Co3Zn2Ge (P-3m1)

The starting structure is a calculated one from the Alexandria database (agm005838988).

How was it computed?
Structure relaxed by r2SCAN in the program VASP. Also run on that structure: RPA@r2SCAN (VASP). Relaxed separately: PBEsol (VASP) and the machine-learned potential PET-OMat-S.

Computing times, on virtual CPUs of a shared AMD EPYC server
Method | k-points | One run
r2SCAN (VASP) | 11×11×7 | not given
r2SCAN (GPAW) | 11×11×7 | 6 min on 8 CPUs
PBEsol (VASP) | 11×11×7 | not given
r2SCAN+rVV10 (VASP) | 11×11×7 | not given
RPA@r2SCAN (VASP) | n/a | not given
PET-OMat-S | n/a | under 1 s on 1 CPU
One run is the wall time to compute the 6-atom cell from scratch, at fixed geometry with those k-points, plus any analysis of its bands, orbitals and charges, which differs between methods. The RPA's time for a cell covers about twenty starts of its program, on the primitive cell and several k-meshes, which count as one run.

The properties listed below are for a state with no moment on Co. The RPA's numerical error is about 5 meV per atom in a crystal with a clear gap and 15 in one without, or at times three times that, so it doesn't resolve smaller differences. Its formation energies count from magnetic elements whose own energies can be 0.1 to 0.2 eV per atom off. The density of states is a broadened average over interpolated bands, and can be 20% or more from the value at the Fermi level itself.

Where are the atoms?
data_Co3Zn2Ge
_symmetry_space_group_name_H-M 'P-3m1'
_symmetry_Int_Tables_number 164
_cell_length_a 4.004
_cell_length_b 4.004
_cell_length_c 4.927
_cell_angle_alpha 90
_cell_angle_beta 90
_cell_angle_gamma 120
loop_
_atom_site_label
_atom_site_fract_x
_atom_site_fract_y
_atom_site_fract_z
Co1 0 0 0
Co2 0.3333 0.6667 0.3476
Zn1 0.6667 0.3333 0.1494
Ge1 0 0 0.5

What does the calculation predict?
Method | Formation energy (eV/atom) | Volume per atom (Å³) | Bulk modulus (GPa) | Density of states at E_F (states/eV per atom)
r2SCAN | −0.028 | 11.40 | n/a | 0.37
PBEsol | −0.179 | 11.31 | n/a | 0.41
RPA@r2SCAN | −0.075 | n/a | n/a | n/a
PET-OMat-S | −0.125 | 11.83 | 171 | n/a

It has no band gap in r2SCAN, and the states at the Fermi level are mainly Co d.

What is known of its stability?
At 0 K, PET-OMat-S finds no imaginary vibration in a supercell of 48 atoms.